Orthorhombic CdHg2Zn3S6 from first principles

CdHg2Zn3S6 was built from CdHg2Zn3Se6 (Pmm2; itself made from ZnSe by substitution) by replacing Se by S.

The geometry is from r2SCAN (our DFT code, 500 eV cutoff) under symmetry constraints. Single-point runs followed with the hybrid HSE06 (VASP).

Computing times, on virtual CPUs of a shared AMD EPYC server
Method | k-points | One run
r2SCAN (our DFT code) | 6×6×2 | not given
GLLB-SC (GPAW) | 6×6×2 | 3.1 min on 2 CPUs
TASK (GPAW) | 6×6×2 | 4 min on 8 CPUs
PBE0-1/3 (VASP) | 3×3×1 | not given
HSE06 (VASP) | 3×3×1 | not given
One run is the wall time to compute the 12-atom cell from scratch, at fixed geometry with those k-points, plus any analysis of its bands, orbitals and charges, which differs between methods.

Spin-orbit coupling is left out of the properties listed below, though the crystal holds Hg. The formation energy's elemental references include the S8 molecule. For the thermal conductivity, force constants were fitted to randomly displaced supercells, with k-meshes of their own, for the phonons' Boltzmann equation with three-phonon, four-phonon and isotope scattering. The crystal is perfect, ordered and at its 0 K volume, and conduction and scattering by electrons are left out. With r2SCAN or PBEsol, half of about 90 measured crystals came within a fifth and nine in ten within a factor of 2, not counting the softest and most anharmonic, for which no value is given. Heat that tunnels between modes is added, by Wigner's formula. A random alloy can conduct several times less than an ordered one, and tens of times less if its masses differ widely. A learned potential lacks long-range dipole forces, and is typically 10 to 25% from DFT.

The crystal is orthorhombic (Pmm2). Its primitive cell in fractional coordinates:
a, b, c = 3.961, 3.963, 17.194 Å; α, β, γ = 90°, 90°, 90°
Zn 0 0 0.0059
Zn 0.5 0.5 0.155
Zn 0 0 0.6718
S 0.5 0 0.0806
S 0 0.5 0.2287
S 0.5 0 0.4154
S 0 0.5 0.5977
S 0.5 0 0.7454
S 0 0.5 0.9325
Cd 0.5 0.5 0.5061
Hg 0 0 0.322
Hg 0.5 0.5 0.8388

Property | Method and value
Band gap (eV) | r2SCAN gives 1.17, HSE06 gives 1.85
Formation energy (eV/atom) | r2SCAN gives −0.693
Volume per atom (Å³) | r2SCAN gives 22.49
Mean lattice thermal conductivity at 300 K (W/(m K)) | r2SCAN gives 1.77

In r2SCAN the gap is direct; the valence edge is mainly S p; the conduction edge is mainly Hg s and S s. PBE0-1/3 typically makes a semiconductor's gap 1.1 eV too wide. The hybrid PBE0-1/3 in the program VASP disagrees on the band gap, giving 3.14 eV. Local-orbital PBEsol+D3(BJ) in the program GPAW disagrees on the band gap, giving 0.68 eV.

At 0 K, r2SCAN finds no imaginary vibration at the zone centre, though PBEsol in our DFT code finds a vibration that is very soft or unstable.